Computed properties of La3Pd3PtGa4 (Imm2)

This crystal was built from La3Pd4Si4 (Immm) by replacing Si by Ga, then replacing 25% of the Pd by Pt in an ordered pattern.

The geometry is from PBEsol (420 eV cutoff) under symmetry constraints. Values from the hybrid HSE06 and the machine-learned potential PET-MAD-S 1.6 follow a separate relaxation.

Computing times, on virtual CPUs of a shared AMD EPYC server
Method | k-points | One run
PBEsol | 8×8×8 | 3.6 min on 1 CPU
HSE06 | 8×8×8 | 2.5 min on 16 CPUs
PET-MAD-S 1.6 | n/a | under 1 s on 1 CPU
One run is the wall time to compute the 11-atom cell from scratch, at fixed geometry with those k-points, plus any analysis of its bands, orbitals and charges, which differs between methods.

HSE06 tends to make a metal's bands too wide and its moments too large, so a GGA is often nearer to measurement. The density of states is a broadened average over interpolated bands, and can be 20% or more from the value at the Fermi level itself.

Property | Method and value
Formation energy (eV/atom) | PBEsol gives −0.835, HSE06 gives −0.978, PET-MAD-S 1.6 gives −0.921
Volume per atom (Å³) | PBEsol gives 20.77, HSE06 gives 21.58, PET-MAD-S 1.6 gives 21.60
Bulk modulus (GPa) | PBEsol gives 93, PET-MAD-S 1.6 gives 78
Density of states within 0.4 eV of E_F (states/eV per atom) | PBEsol gives 0.74, HSE06 gives 0.59
Shear modulus (GPa) | PBEsol gives 22, PET-MAD-S 1.6 gives 15

It has no band gap in PBEsol, and the states at the Fermi level are mainly La d and Ga p. It has none in HSE06 either.

At 0 K, PBEsol finds no imaginary vibration at the zone centre. Its PBEsol energy of mixing from La3Pd4Ga4 and La3Pt4Ga4 in the Immm structure is +8 meV/atom.

data_La3Pd3PtGa4
_symmetry_space_group_name_H-M 'Imm2'
_symmetry_Int_Tables_number 44
_cell_length_a 4.018
_cell_length_b 4.393
_cell_length_c 25.892
_cell_angle_alpha 90
_cell_angle_beta 90
_cell_angle_gamma 90
loop_
_atom_site_label
_atom_site_fract_x
_atom_site_fract_y
_atom_site_fract_z
Ga1 0 0 0.5492
Ga2 0 0 0.4505
Ga3 0 0.5 0.3041
Ga4 0.5 0 0.1958
Pt1 0 0 0.7467
Pd1 0 0 0.253
Pd2 0 0.5 0.4019
Pd3 0.5 0 0.0981
La1 0 0 0.0003
La2 0 0.5 0.1471
La3 0.5 0 0.3532